Relaxed structures: Ta5VMo4

Films of Ta5VMo4 were cut with (110) or (101) faces. Each has the bulk's composition, and bare surfaces. Indices refer to the conventional cell of the ordered crystal (P4/mmm). On the cubic axes of the simpler crystal in which V and Mo aren't told apart, (110) is of the type {110} and (101) is of the type {510}. The in-plane lattice was held at the bulk's, and all atoms relaxed.

Ta5VMo4 (P4/mmm), relaxed in PBEsol:
{"group": "P4/mmm", "cell": {"a": 3.189, "c": 15.863}, "sites": [["Mo", "2h", 0.5, 0.5, 0.1009], ["Mo", "2h", 0.5, 0.5, 0.303], ["Ta", "1a", 0, 0, 0], ["Ta", "2g", 0, 0, 0.2011], ["Ta", "2g", 0, 0, 0.4017], ["V", "1d", 0.5, 0.5, 0.5]]}

The (110) surface of Ta5VMo4 (P4/mmm), 9.0 Å film, relaxed in r2SCAN:
40
Lattice="15.9825 0 0 0 4.539 0 0 0 19.7658" pbc="T T F"
Mo 1.599 0 6.479
Mo 4.82 0 6.521
Mo 11.163 0 6.521
Mo 14.384 0 6.479
Ta 0 2.269 6.557
Ta 3.186 2.269 6.56
Ta 6.362 2.269 6.601
Ta 9.621 2.269 6.601
Ta 12.797 2.269 6.56
V 7.991 0 6.723
Ta 0 0 8.728
Ta 3.193 0 8.728
Ta 12.79 0 8.728
Mo 1.6 2.269 8.735
Mo 4.808 2.269 8.742
V 7.991 2.269 8.717
Mo 11.174 2.269 8.742
Mo 14.382 2.269 8.735
Ta 6.395 0 8.762
Ta 9.588 0 8.762
Mo 1.6 0 11.03
Mo 4.808 0 11.024
V 7.991 0 11.049
Mo 11.174 0 11.024
Mo 14.382 0 11.03
Ta 0 2.269 11.038
Ta 3.193 2.269 11.038
Ta 6.395 2.269 11.004
Ta 9.588 2.269 11.004
Ta 12.79 2.269 11.038
V 7.991 2.269 13.043
Ta 0 0 13.209
Ta 3.186 0 13.206
Ta 6.362 0 13.165
Ta 9.621 0 13.165
Ta 12.797 0 13.206
Mo 4.82 2.269 13.245
Mo 11.163 2.269 13.245
Mo 1.599 2.269 13.287
Mo 14.384 2.269 13.287

The (110) surface of Ta5VMo4 (P4/mmm), 9.0 Å film, relaxed in PBEsol:
40
Lattice="15.8631 0 0 0 4.5106 0 0 0 19.7658" pbc="T T F"
Mo 1.588 0 6.516
Mo 14.276 0 6.516
Mo 4.782 0 6.555
Mo 11.081 0 6.555
Ta 0 2.255 6.566
Ta 3.168 2.255 6.569
Ta 6.33 2.255 6.61
Ta 9.533 2.255 6.61
Ta 12.695 2.255 6.569
V 7.932 0 6.736
Ta 0 0 8.736
Ta 3.172 0 8.736
Ta 12.691 0 8.736
Mo 1.59 2.255 8.742
Mo 4.777 2.255 8.748
V 7.932 2.255 8.732
Mo 11.086 2.255 8.748
Mo 14.273 2.255 8.742
Ta 6.353 0 8.768
Ta 9.51 0 8.768
Mo 1.59 0 11.024
Mo 4.777 0 11.018
V 7.932 0 11.034
Mo 11.086 0 11.018
Mo 14.273 0 11.024
Ta 0 2.255 11.03
Ta 3.172 2.255 11.03
Ta 6.353 2.255 10.998
Ta 9.51 2.255 10.998
Ta 12.691 2.255 11.03
V 7.932 2.255 13.03
Ta 0 0 13.2
Ta 3.168 0 13.197
Ta 6.33 0 13.156
Ta 9.533 0 13.156
Ta 12.695 0 13.197
Mo 1.588 2.255 13.25
Mo 4.782 2.255 13.211
Mo 11.081 2.255 13.211
Mo 14.276 2.255 13.25

The (101) surface of Ta5VMo4 (P4/mmm), 9.4 Å film, relaxed in r2SCAN:
30
Lattice="16.3016 0 0 0 3.2095 0 0 0 21.766" pbc="T T F"
Ta 9.264 0 6.622
Mo 1.804 1.605 6.723
Ta 12.567 0 7.204
Mo 4.242 1.605 7.154
V 7.478 1.605 7.717
Ta 15.888 0 7.753
Mo 10.605 1.605 8.23
Ta 2.568 0 8.649
Mo 13.853 1.605 8.845
Ta 5.651 0 8.979
Ta 8.728 0 9.58
Mo 0.634 1.605 9.676
Ta 11.915 0 10.113
Mo 3.843 1.605 10.377
Ta 15.035 0 10.883
V 6.884 1.605 10.883
Mo 9.925 1.605 11.389
Ta 1.853 0 11.653
Mo 13.134 1.605 12.09
Ta 5.041 0 12.186
Ta 8.117 0 12.787
Mo 16.217 1.605 12.921
Ta 11.2 0 13.117
Mo 3.163 1.605 13.536
Ta 14.181 0 14.013
V 6.29 1.605 14.049
Ta 1.201 0 14.562
Mo 9.526 1.605 14.612
Mo 11.965 1.605 15.043
Ta 4.504 0 15.144

The (101) surface of Ta5VMo4 (P4/mmm), 9.4 Å film, relaxed in PBEsol:
30
Lattice="16.1805 0 0 0 3.1895 0 0 0 21.766" pbc="T T F"
Ta 9.184 0 6.665
Mo 1.708 1.595 6.734
Ta 12.463 0 7.228
Mo 4.171 1.595 7.181
Ta 15.738 0 7.746
V 7.44 1.595 7.776
Mo 10.524 1.595 8.275
Ta 2.522 0 8.639
Mo 13.746 1.595 8.865
Ta 5.611 0 8.981
Ta 8.671 0 9.604
Mo 0.617 1.595 9.676
Ta 11.828 0 10.129
Mo 3.808 1.595 10.346
Ta 14.923 0 10.883
V 6.833 1.595 10.883
Mo 9.858 1.595 11.42
Ta 1.838 0 11.637
Mo 13.048 1.595 12.09
Ta 4.995 0 12.162
Ta 8.055 0 12.785
Mo 16.101 1.595 12.901
Ta 11.144 0 13.127
Mo 3.142 1.595 13.491
Ta 14.108 0 14.02
V 6.226 1.595 13.99
Ta 1.203 0 14.538
Mo 9.495 1.595 14.585
Mo 11.958 1.595 15.032
Ta 4.482 0 15.101
